Triclinic Au3Te6Br2Cl from first principles

Au3Te6Br2Cl was built from AuTe2Cl (Cm) by replacing 66.7% of the Cl by Br in an ordered pattern.

How was it computed?
Our DFT code relaxed the cell in rVV10, with our DFT code's soft PAW datasets, plane waves to 420 eV, Gaussian smearing of 0.02 eV. A copy was also relaxed with r2SCAN+D3(BJ) (our DFT code).

Computing times, on virtual CPUs of a shared AMD EPYC server
Method | k-points | One run
rVV10 (our DFT code) | 5×4×4 | 2.8 min on 1 CPU
r2SCAN+D3(BJ) (our DFT code) | 5×4×4 | 63 s on 2 CPUs
HSE06+D3(BJ) (VASP) | 3×2×2 | not given
revPBE0+SOC (our DFT code) | 3×2×2 | 4.3 min on 6 CPUs
One run is the wall time to compute the 12-atom cell from scratch, at fixed geometry with those k-points, plus any analysis of its bands, orbitals and charges, which differs between methods.

The formation energy's elemental references include the Br2 molecule. The geometry comes from the rVV10 functional, which tends to make lattice constants too large, by up to about 3%.

Where are the atoms?
The crystal is triclinic (P1). Its primitive cell in extended XYZ format, in Å:
12
Lattice="-1.3549 -4.0822 4.6727 5.1178 2.0485 4.5601 -6.4545 6.1103 0.113" pbc="T T T"
Br 1.945 2.061 5
Br -4.52 4.056 5.159
Cl -4.558 0.016 5.232
Te -0.708 2.02 6.429
Te -0.759 -2.037 6.404
Te -5.767 4.074 1.837
Te -1.99 6.104 2.986
Te -2.044 2.046 2.98
Te 3.137 0.007 7.518
Au -2.684 4.072 9.343
Au -1.331 4.069 4.694
Au -1.387 0.005 4.677

What does the calculation predict?
Property | rVV10 | r2SCAN+D3(BJ)
Formation energy (eV/atom) | −0.290 | −0.294
Volume per atom (Å³) | 30.65 | 29.34
Bulk modulus (GPa) | 35 | 36
Shear modulus (GPa) | 10 | 11
Debye temperature from elasticity (K) | 125 | 133

It has no band gap in rVV10.

What is known of its stability?
At 0 K, rVV10 finds no imaginary vibration at the zone centre.